In8P5As2Sb (Amm2)

The starting structure is that of InP (F-43m), with 1/4 of the P replaced by As and 1/8 of the P replaced by Sb in one ordered arrangement.

The geometry is from r2SCAN (our DFT code, 500 eV cutoff) under symmetry constraints. Values from PBEsol (our DFT code) and the machine-learned potential PET-OMat-S follow a separate relaxation.

Computing times, on virtual CPUs of a shared AMD EPYC server
Method | k-points | One run
r2SCAN (our DFT code) | 3×4×4 | 2.4 min on 1 CPU
r2SCAN (VASP) | 3×4×4 | not given
PBEsol (our DFT code) | 3×4×4 | 74 s on 1 CPU
r2SCAN+D4+SOC (our DFT code) | 3×4×4 | 2.6 min on 4 CPUs
HSE06 (our DFT code) | 2×2×2 | 68 s on 2 CPUs
PET-OMat-S | n/a | under 1 s on 1 CPU
One run is the wall time to compute the 16-atom cell from scratch, at fixed geometry with those k-points, plus any analysis of its bands, orbitals and charges, which differs between methods. Semilocal runs correct the energies, forces and stresses of HSE06 (our DFT code) for a coarse k-mesh, and a single run's time leaves them out.

The formation energy's elemental references include orthorhombic P. The hardness isn't simulated, but is estimated as 0.151 times the shear modulus, by Teter's empirical rule. In tests on known covalent crystals, that was typically within 20% of the measured hardness, and at times 50% off. It leaves out the hardening of real samples by alloying, dopants and other defects.

data_In8P5As2Sb
_symmetry_space_group_name_H-M 'Amm2'
_symmetry_Int_Tables_number 38
_cell_length_a 8.542
_cell_length_b 8.538
_cell_length_c 12.068
_cell_angle_alpha 90
_cell_angle_beta 90
_cell_angle_gamma 90
loop_
_atom_site_label
_atom_site_fract_x
_atom_site_fract_y
_atom_site_fract_z
P1 0 0 0.1249
P2 0.2444 0.2507 0.3749
As1 0.5 0 0.1249
As2 0 0 0.6257
In1 0 0.2462 0.249
In2 0.2379 0 0.4912
In3 0.5 0.2407 0.2613
In4 0.244 0 0.9987
Sb1 0.5 0 0.6248

At 0 K, PBEsol finds no imaginary vibration at the zone centre.

Property | Method and value
Formation energy (eV/atom) | r2SCAN gives −0.339, PBEsol gives −0.166, PET-OMat-S gives −0.195
Bulk modulus (GPa) | PBEsol gives 59, PET-OMat-S gives 51
Vickers hardness estimate (GPa) | PBEsol gives 4.2, PET-OMat-S gives 4.2
Shear modulus (GPa) | PBEsol gives 28, PET-OMat-S gives 28